Mn6GaSnC2 (P4/mmm)

The starting structure is that of Mn3SnC (Pm-3m), with 1/2 of the Sn replaced by Ga in one ordered arrangement.

The geometry is from PBEsol (VASP, 520 eV cutoff) under symmetry constraints. Single-point runs followed with rSCAN (VASP). Values from the machine-learned potential SevenNet-0 follow a separate relaxation.

Computing times, on virtual CPUs of a shared server
Method | k-points | One run
PBEsol (VASP) | 6×6×8 | 3.1 min on 12 CPUs
rSCAN (VASP) | 6×6×8 | 9.8 min on 6 CPUs
SevenNet-0 | n/a | under 1 s on 1 CPU
One run is the wall time to compute the 10-atom cell from scratch, at fixed geometry with those k-points, plus any analysis of its bands, orbitals and charges, which differs between methods.

The density of states is a broadened average over interpolated bands, and can be 20% or more from the value at the Fermi level itself. The formation energy's elemental references include diamond-cubic C and antiferromagnetic fcc Mn. The spins were started parallel, and another order may lie lower.

Property | Method and value
Formation energy (eV/atom) | PBEsol gives −0.149, SevenNet-0 gives −0.110
Spin moment per atom (μB) | PBEsol gives 0.70, rSCAN gives 1.63
Volume per atom (Å³) | PBEsol gives 11.00, SevenNet-0 gives 11.57
Density of states at E_F (states/eV per atom) | PBEsol gives 0.77, rSCAN gives 0.72

It has no band gap in PBEsol, and the states at the Fermi level are mainly Mn d.

At 0 K, SevenNet-0 finds a vibration that is very soft or unstable.

The crystal is tetragonal (P4/mmm). Its primitive cell in POSCAR format:
Mn6GaSnC2
1.0
5.3797 0 0
0 5.3797 0
0 0 3.8016
C Mn Ga Sn
2 6 1 1
Direct
0.5 0 0.5
0 0.5 0.5
0.5 0 0
0.7444 0.7444 0.5
0.7444 0.2556 0.5
0 0.5 0
0.2556 0.2556 0.5
0.2556 0.7444 0.5
0.5 0.5 0
0 0 0